Relaxed structures: Mg3Zn3S2Se4

Hydrostatic pressure was applied to Mg3Zn3S2Se4. The atoms and the lattice relaxed at each pressure.

Mg3Zn3S2Se4 (P3m1), relaxed in HSE06 (VASP):
{"group": "P3m1", "cell": {"a": 4.052, "c": 19.806}, "sites": [["Mg", "1b", "1/3", "2/3", 0.6691], ["Mg", "1c", "2/3", "1/3", 0.4914], ["Mg", "1c", "2/3", "1/3", 0.831], ["S", "1b", "1/3", "2/3", 0.454], ["S", "1b", "1/3", "2/3", 0.7927], ["Se", "1b", "1/3", "2/3", 0.128], ["Se", "1c", "2/3", "1/3", 0.2939], ["Se", "1c", "2/3", "1/3", 0.6215], ["Se", "1c", "2/3", "1/3", 0.9616], ["Zn", "1b", "1/3", "2/3", 0.003], ["Zn", "1b", "1/3", "2/3", 0.3353], ["Zn", "1c", "2/3", "1/3", 0.1687]]}

Mg3Zn3S2Se4 (P3m1), relaxed in r2SCAN (VASP):
{"group": "P3m1", "cell": {"a": 4.036, "c": 19.779}, "sites": [["Mg", "1b", "1/3", "2/3", 0.6693], ["Mg", "1c", "2/3", "1/3", 0.4909], ["Mg", "1c", "2/3", "1/3", 0.8319], ["S", "1b", "1/3", "2/3", 0.4528], ["S", "1b", "1/3", "2/3", 0.793], ["Se", "1b", "1/3", "2/3", 0.1282], ["Se", "1c", "2/3", "1/3", 0.2933], ["Se", "1c", "2/3", "1/3", 0.6211], ["Se", "1c", "2/3", "1/3", 0.9625], ["Zn", "1b", "1/3", "2/3", 0.0038], ["Zn", "1b", "1/3", "2/3", 0.3345], ["Zn", "1c", "2/3", "1/3", 0.1686]]}

Mg3Zn3S2Se4 (P3m1), at 1 GPa, relaxed in HSE06 (VASP):
{"group": "P3m1", "cell": {"a": 4.029, "c": 19.697}, "sites": [["Mg", "1b", "1/3", "2/3", 0.6692], ["Mg", "1c", "2/3", "1/3", 0.4914], ["Mg", "1c", "2/3", "1/3", 0.831], ["S", "1b", "1/3", "2/3", 0.4541], ["S", "1b", "1/3", "2/3", 0.7928], ["Se", "1b", "1/3", "2/3", 0.1279], ["Se", "1c", "2/3", "1/3", 0.2939], ["Se", "1c", "2/3", "1/3", 0.6214], ["Se", "1c", "2/3", "1/3", 0.9614], ["Zn", "1b", "1/3", "2/3", 0.0029], ["Zn", "1b", "1/3", "2/3", 0.3353], ["Zn", "1c", "2/3", "1/3", 0.1687]]}

Mg3Zn3S2Se4 (P3m1), at 1 GPa, relaxed in PBEsol (VASP):
{"group": "P3m1", "cell": {"a": 4.002, "c": 19.624}, "sites": [["Mg", "1b", "1/3", "2/3", 0.6696], ["Mg", "1c", "2/3", "1/3", 0.4901], ["Mg", "1c", "2/3", "1/3", 0.8325], ["S", "1b", "1/3", "2/3", 0.452], ["S", "1b", "1/3", "2/3", 0.7934], ["Se", "1b", "1/3", "2/3", 0.1285], ["Se", "1c", "2/3", "1/3", 0.2931], ["Se", "1c", "2/3", "1/3", 0.6203], ["Se", "1c", "2/3", "1/3", 0.9633], ["Zn", "1b", "1/3", "2/3", 0.0042], ["Zn", "1b", "1/3", "2/3", 0.3342], ["Zn", "1c", "2/3", "1/3", 0.1687]]}

Mg3Zn3S2Se4 (P3m1), at 1 GPa, relaxed in r2SCAN (VASP):
{"group": "P3m1", "cell": {"a": 4.015, "c": 19.676}, "sites": [["Mg", "1b", "1/3", "2/3", 0.6694], ["Mg", "1c", "2/3", "1/3", 0.491], ["Mg", "1c", "2/3", "1/3", 0.8319], ["S", "1b", "1/3", "2/3", 0.453], ["S", "1b", "1/3", "2/3", 0.7931], ["Se", "1b", "1/3", "2/3", 0.1281], ["Se", "1c", "2/3", "1/3", 0.2933], ["Se", "1c", "2/3", "1/3", 0.621], ["Se", "1c", "2/3", "1/3", 0.9623], ["Zn", "1b", "1/3", "2/3", 0.0037], ["Zn", "1b", "1/3", "2/3", 0.3346], ["Zn", "1c", "2/3", "1/3", 0.1686]]}

Mg3Zn3S2Se4 (P3m1), at 2 GPa, relaxed in HSE06 (VASP):
{"group": "P3m1", "cell": {"a": 4.009, "c": 19.596}, "sites": [["Mg", "1b", "1/3", "2/3", 0.6693], ["Mg", "1c", "2/3", "1/3", 0.4915], ["Mg", "1c", "2/3", "1/3", 0.8309], ["S", "1b", "1/3", "2/3", 0.4543], ["S", "1b", "1/3", "2/3", 0.7928], ["Se", "1b", "1/3", "2/3", 0.1279], ["Se", "1c", "2/3", "1/3", 0.2938], ["Se", "1c", "2/3", "1/3", 0.6214], ["Se", "1c", "2/3", "1/3", 0.9613], ["Zn", "1b", "1/3", "2/3", 0.0028], ["Zn", "1b", "1/3", "2/3", 0.3353], ["Zn", "1c", "2/3", "1/3", 0.1686]]}

Mg3Zn3S2Se4 (P3m1), at 2 GPa, relaxed in PBEsol (VASP):
{"group": "P3m1", "cell": {"a": 3.982, "c": 19.527}, "sites": [["Mg", "1b", "1/3", "2/3", 0.6697], ["Mg", "1c", "2/3", "1/3", 0.4902], ["Mg", "1c", "2/3", "1/3", 0.8324], ["S", "1b", "1/3", "2/3", 0.4522], ["S", "1b", "1/3", "2/3", 0.7935], ["Se", "1b", "1/3", "2/3", 0.1285], ["Se", "1c", "2/3", "1/3", 0.2931], ["Se", "1c", "2/3", "1/3", 0.6203], ["Se", "1c", "2/3", "1/3", 0.9632], ["Zn", "1b", "1/3", "2/3", 0.0041], ["Zn", "1b", "1/3", "2/3", 0.3342], ["Zn", "1c", "2/3", "1/3", 0.1687]]}

Mg3Zn3S2Se4 (P3m1), at 2 GPa, relaxed in r2SCAN (VASP):
{"group": "P3m1", "cell": {"a": 3.995, "c": 19.579}, "sites": [["Mg", "1b", "1/3", "2/3", 0.6694], ["Mg", "1c", "2/3", "1/3", 0.4911], ["Mg", "1c", "2/3", "1/3", 0.8318], ["S", "1b", "1/3", "2/3", 0.4531], ["S", "1b", "1/3", "2/3", 0.7931], ["Se", "1b", "1/3", "2/3", 0.1281], ["Se", "1c", "2/3", "1/3", 0.2933], ["Se", "1c", "2/3", "1/3", 0.6209], ["Se", "1c", "2/3", "1/3", 0.9622], ["Zn", "1b", "1/3", "2/3", 0.0036], ["Zn", "1b", "1/3", "2/3", 0.3347], ["Zn", "1c", "2/3", "1/3", 0.1686]]}

Mg3Zn3S2Se4 (P3m1), at 4 GPa, relaxed in HSE06 (VASP):
{"group": "P3m1", "cell": {"a": 3.972, "c": 19.414}, "sites": [["Mg", "1b", "1/3", "2/3", 0.6694], ["Mg", "1c", "2/3", "1/3", 0.4916], ["Mg", "1c", "2/3", "1/3", 0.8308], ["S", "1b", "1/3", "2/3", 0.4545], ["S", "1b", "1/3", "2/3", 0.793], ["Se", "1b", "1/3", "2/3", 0.1278], ["Se", "1c", "2/3", "1/3", 0.2938], ["Se", "1c", "2/3", "1/3", 0.6213], ["Se", "1c", "2/3", "1/3", 0.9611], ["Zn", "1b", "1/3", "2/3", 0.0026], ["Zn", "1b", "1/3", "2/3", 0.3354], ["Zn", "1c", "2/3", "1/3", 0.1686]]}

Mg3Zn3S2Se4 (P3m1), at 4 GPa, relaxed in PBEsol (VASP):
{"group": "P3m1", "cell": {"a": 3.945, "c": 19.347}, "sites": [["Mg", "1b", "1/3", "2/3", 0.6699], ["Mg", "1c", "2/3", "1/3", 0.4904], ["Mg", "1c", "2/3", "1/3", 0.8324], ["S", "1b", "1/3", "2/3", 0.4524], ["S", "1b", "1/3", "2/3", 0.7936], ["Se", "1b", "1/3", "2/3", 0.1283], ["Se", "1c", "2/3", "1/3", 0.2931], ["Se", "1c", "2/3", "1/3", 0.6203], ["Se", "1c", "2/3", "1/3", 0.9629], ["Zn", "1b", "1/3", "2/3", 0.0039], ["Zn", "1b", "1/3", "2/3", 0.3343], ["Zn", "1c", "2/3", "1/3", 0.1686]]}

Mg3Zn3S2Se4 (P3m1), at 4 GPa, relaxed in r2SCAN (VASP):
{"group": "P3m1", "cell": {"a": 3.958, "c": 19.408}, "sites": [["Mg", "1b", "1/3", "2/3", 0.6695], ["Mg", "1c", "2/3", "1/3", 0.4912], ["Mg", "1c", "2/3", "1/3", 0.8317], ["S", "1b", "1/3", "2/3", 0.4535], ["S", "1b", "1/3", "2/3", 0.793], ["Se", "1b", "1/3", "2/3", 0.1279], ["Se", "1c", "2/3", "1/3", 0.2934], ["Se", "1c", "2/3", "1/3", 0.6208], ["Se", "1c", "2/3", "1/3", 0.9618], ["Zn", "1b", "1/3", "2/3", 0.0033], ["Zn", "1b", "1/3", "2/3", 0.335], ["Zn", "1c", "2/3", "1/3", 0.1688]]}
